Computed properties of Li2Ba7Cd2P12O40 (P-1)

Li2Ba7Cd2P12O40 was built from Li2Ba7Pb2P12O40 (P-1) by replacing Pb by Cd.

r2SCAN: meta-GGA DFT (our DFT code), gave the structure
G0W0@r2SCAN: many-body GW (VASP), at the r2SCAN geometry

Computing times, on virtual CPUs of a shared AMD EPYC server
Method | k-points | One run
r2SCAN (our DFT code) | 3×3×1 | 1.7 min on 4 CPUs
r2SCAN (VASP) | 3×3×1 | not given
MS-PBEl (VASP) | 3×3×1 | not given
r2SCAN+rVV10 (our DFT code) | 3×3×1 | 35 s on 4 CPUs
RS-DDH (our DFT code) | 2×2×1 | 2.1 min on 4 CPUs
G0W0@r2SCAN (VASP) | 1×1×1 | not given
One run is the wall time to compute the 63-atom cell from scratch, at fixed geometry with those k-points, plus any analysis of its bands, orbitals and charges, which differs between methods. One run of RS-DDH (our DFT code) leaves out the run for its permittivity.

The G0W0@r2SCAN gap is rough, as its basis and k-mesh aren't fully converged. The formation energy's elemental references include orthorhombic P.

The crystal is triclinic (P-1). Its primitive cell in POSCAR format:
Li2Ba7Cd2P12O40
1.0
7.5457 -0.0644 0.031
1.4873 7.6517 -0.0463
1.4965 2.3142 15.4855
Li O P Ba Cd
2 40 12 7 2
Direct
0.0343 0.4861 0.3063
0.9657 0.5139 0.6937
0.9346 0.4155 0.8985
0.0654 0.5845 0.1015
0.8985 0.6133 0.5747
0.1015 0.3867 0.4253
0.7627 0.9186 0.5022
0.2373 0.0814 0.4978
0.8825 0.7373 0.9179
0.1175 0.2627 0.0821
0.6435 0.7738 0.219
0.3565 0.2262 0.781
0.4867 0.0855 0.1668
0.5133 0.9145 0.8332
0.993 0.817 0.3824
0.007 0.183 0.6176
0.8278 0.1337 0.3747
0.1722 0.8663 0.6253
0.6721 0.8216 0.6562
0.3279 0.1784 0.3438
0.4097 0.7471 0.3432
0.5903 0.2529 0.6568
0.6618 0.9007 0.3553
0.3382 0.0993 0.6447
0.2014 0.5576 0.9101
0.7986 0.4424 0.0899
0.0303 0.647 0.778
0.9697 0.353 0.222
0.7603 0.1807 0.8894
0.2397 0.8193 0.1106
0.5896 0.4798 0.9147
0.4104 0.5202 0.0853
0.5732 0.6731 0.5403
0.4268 0.3269 0.4597
0.7315 0.5674 0.3486
0.2685 0.4326 0.6514
0.7513 0.4423 0.7689
0.2487 0.5577 0.2311
0.6778 0.8913 0.0638
0.3222 0.1087 0.9362
0.8248 0.0208 0.1697
0.1752 0.9792 0.8303
0.0158 0.5976 0.8755
0.9842 0.4024 0.1245
0.7225 0.7455 0.5734
0.2775 0.2545 0.4266
0.824 0.9419 0.4022
0.176 0.0581 0.5978
0.6073 0.7362 0.3214
0.3927 0.2638 0.6786
0.657 0.9545 0.1513
0.343 0.0455 0.8487
0.7507 0.3766 0.8642
0.2493 0.6234 0.1358
0 0 0
0.5982 0.3292 0.246
0.4018 0.6708 0.754
0.2359 0.6519 0.4967
0.7641 0.3481 0.5033
0.1658 0.0109 0.2436
0.8342 0.9891 0.7564
0.6374 0.6646 0.0065
0.3626 0.3354 0.9935

At 0 K, PBEsol in our DFT code finds no imaginary vibration at the zone centre.

Property | Method and value
Band gap (eV) | r2SCAN gives 4.66, G0W0@r2SCAN gives 6.81
Formation energy (eV/atom) | r2SCAN gives −2.730
Volume per atom (Å³) | r2SCAN gives 14.22

In r2SCAN the gap is direct; the valence edge is mainly O p. The hybrid HSE06 in our DFT code has no result, as it relaxes the crystal to another structure.